Relaxed structures from a DFT study of Hf on W's site in WO3 (P21/c)

They can include metastable forms and reference structures, such as a clean host or a free molecule. Learned potentials proposed many of the starting structures, and made any amorphous part.

A periodic cell (HfO48W15, charge -1, net moment 1 μB), relaxed in DD-RSH-CAM:
64
Lattice="0 -10.3897 0 10.5708 0 0.0118 5.0934 -5.1948 7.7434" pbc="T T T"
O 3.941 -6.717 0.012
O 9.209 -6.68 0.022
O 2.547 -10.622 1.672
O 10.192 -10.269 1.697
W 6.534 -9.22 1.668
O 7.75 -5.268 1.745
O 5.101 -4.991 1.695
W 1.257 -4.02 1.663
W 6.532 -3.881 1.657
O 7.697 -10.548 1.83
O 5.067 -10.217 1.77
O 2.47 -5.339 1.789
O 10.348 -4.998 1.759
Hf 11.796 -9.138 1.893
O 10.635 -7.489 2.042
O 5.426 -2.393 2.016
O 8.001 -7.927 2.117
O 5.47 -7.588 2.069
O 2.764 -2.802 2.142
O 8.02 -2.715 2.089
O 10.735 -2.442 2.103
W 3.843 -11.768 2.195
W 9.28 -11.757 2.207
O 2.85 -7.898 2.17
W 3.993 -6.562 2.2
W 9.12 -6.544 2.204
O 6.469 -9.295 3.846
O 6.456 -4.108 3.784
O 3.885 -11.497 3.912
O 9.248 -11.48 3.92
O 11.727 -9.404 3.923
O 9.113 -6.253 3.918
O 3.978 -6.228 3.904
O 11.759 -4.126 3.859
O 7.691 -12.865 5.506
W 6.46 -9.01 5.546
W 6.488 -3.788 5.491
O 12.959 -12.884 5.628
W 11.739 -8.977 5.624
O 4.971 -7.97 5.644
O 10.251 -7.948 5.63
O 7.645 -7.676 5.633
O 12.938 -7.673 5.58
W 11.76 -3.818 5.558
O 5.005 -13.153 5.699
O 10.283 -13.152 5.676
O 7.885 -10.303 5.93
O 13.166 -5.116 5.946
O 5.281 -10.544 5.984
O 13.175 -10.281 5.966
O 5.29 -5.334 5.983
O 10.548 -5.344 5.979
O 7.865 -5.079 5.981
W 9.14 -11.607 6.058
W 14.403 -11.594 6.069
O 10.564 -10.531 6.054
W 9.117 -6.406 6.056
W 14.442 -6.405 6.054
O 6.517 -13.998 7.568
O 11.715 -14.126 7.698
O 6.43 -8.908 7.699
O 11.723 -8.825 7.665
O 9.078 -6.74 7.741
O 14.341 -6.743 7.739

A periodic cell (HfO48W15, charge -2), relaxed in DD-RSH-CAM:
64
Lattice="0 -10.3897 0 10.5708 0 0.0118 5.0934 -5.1948 7.7434" pbc="T T T"
O 3.967 -6.709 0.029
O 9.249 -6.718 0.025
O 4.002 -1.566 0.016
O 9.242 -1.565 0.02
Hf 1.246 -9.114 1.646
O 2.548 -10.637 1.676
O 10.21 -10.283 1.702
W 6.535 -9.214 1.679
O 5.103 -5.008 1.747
W 1.262 -4.015 1.675
W 6.539 -3.895 1.703
O 7.712 -10.533 1.828
O 5.08 -10.227 1.774
O 2.476 -5.338 1.788
O 7.771 -5.258 1.765
O 10.36 -5.014 1.762
O 2.845 -7.895 2.145
O 7.993 -7.919 2.117
O 5.464 -7.602 2.1
O 10.638 -7.497 2.128
O 8.015 -2.693 2.118
O 10.724 -2.459 2.126
O 5.412 -2.402 2.086
W 3.839 -11.77 2.209
W 9.284 -11.75 2.222
W 3.99 -6.565 2.218
W 9.141 -6.555 2.225
O 2.753 -2.811 2.166
O 9.245 -11.461 3.934
O 3.844 -11.44 3.915
O 11.759 -9.364 3.887
O 6.479 -9.307 3.853
O 9.116 -6.257 3.933
O 3.943 -6.249 3.923
O 6.49 -4.112 3.858
O 11.761 -4.14 3.866
O 7.698 -12.841 5.543
W 6.456 -14.138 5.603
O 4.941 -13.115 5.55
O 12.936 -12.885 5.644
W 6.459 -9.01 5.555
W 11.739 -9.001 5.568
O 4.985 -7.968 5.649
O 10.262 -7.956 5.62
O 7.659 -7.698 5.644
O 12.953 -7.69 5.611
W 11.747 -3.823 5.567
O 10.275 -13.157 5.674
O 5.28 -10.537 5.995
O 10.566 -10.534 6.038
O 7.885 -10.3 5.959
O 13.162 -10.302 5.994
O 5.265 -5.35 5.983
O 10.573 -5.351 5.994
O 7.898 -5.116 5.956
O 13.162 -5.113 5.973
W 9.131 -11.608 6.07
W 14.41 -11.606 6.07
W 9.121 -6.405 6.071
W 14.421 -6.412 6.075
O 6.429 -13.996 7.487
O 11.703 -14.111 7.709
O 6.428 -8.899 7.711
O 11.696 -8.838 7.721

A periodic cell (HfO48W15, charge -1, atomic moments summing to 0.8 μB), relaxed in r2SCAN:
64
Lattice="0 -10.3897 0 10.5708 0 0.0118 5.0934 -5.1948 7.7434" pbc="T T T"
O 3.942 -6.841 0.022
O 9.211 -6.81 0.036
O 3.985 -1.671 0.01
O 2.452 -10.701 1.591
O 10.147 -10.202 1.623
O 5.027 -4.934 1.633
O 7.627 -10.634 1.723
O 4.99 -10.145 1.694
W 6.536 -9.211 1.662
O 2.396 -5.423 1.687
O 7.68 -5.354 1.653
O 10.277 -4.932 1.682
W 1.257 -4.006 1.659
W 6.526 -3.873 1.66
Hf 1.223 -9.14 1.855
O 5.536 -7.523 2.147
O 10.719 -7.438 2.127
O 5.489 -2.329 2.107
W 3.829 -11.752 2.192
W 9.289 -11.737 2.204
O 8.079 -8.011 2.212
W 3.982 -6.567 2.203
W 9.127 -6.54 2.207
O 2.838 -2.878 2.233
O 8.095 -2.797 2.182
O 10.809 -2.375 2.191
O 2.902 -7.991 2.268
O 6.481 -9.422 3.831
O 11.772 -4.255 3.844
O 6.472 -4.227 3.793
O 3.867 -11.362 3.918
O 9.239 -11.347 3.925
O 11.75 -9.521 3.9
O 3.953 -6.109 3.908
O 9.106 -6.128 3.925
O 7.616 -12.78 5.424
O 12.88 -12.79 5.53
W 6.457 -9.015 5.54
O 4.893 -8.04 5.548
O 10.172 -8.018 5.538
O 7.568 -7.585 5.536
O 12.865 -7.586 5.486
W 6.487 -3.795 5.512
W 11.759 -3.824 5.548
O 4.921 -13.222 5.615
O 10.205 -13.22 5.583
W 11.736 -8.98 5.598
O 7.96 -10.215 6.027
O 13.245 -5.028 6.043
W 9.146 -11.616 6.06
W 14.405 -11.599 6.076
O 5.359 -10.611 6.064
O 10.641 -10.595 6.131
O 13.252 -10.187 6.067
W 9.123 -6.419 6.062
W 14.449 -6.419 6.06
O 5.372 -5.414 6.061
O 10.63 -5.416 6.057
O 7.951 -4.991 6.086
O 6.51 -13.894 7.579
O 11.715 -13.994 7.686
O 6.43 -8.777 7.689
O 11.714 -8.7 7.654
O 14.342 -6.87 7.751
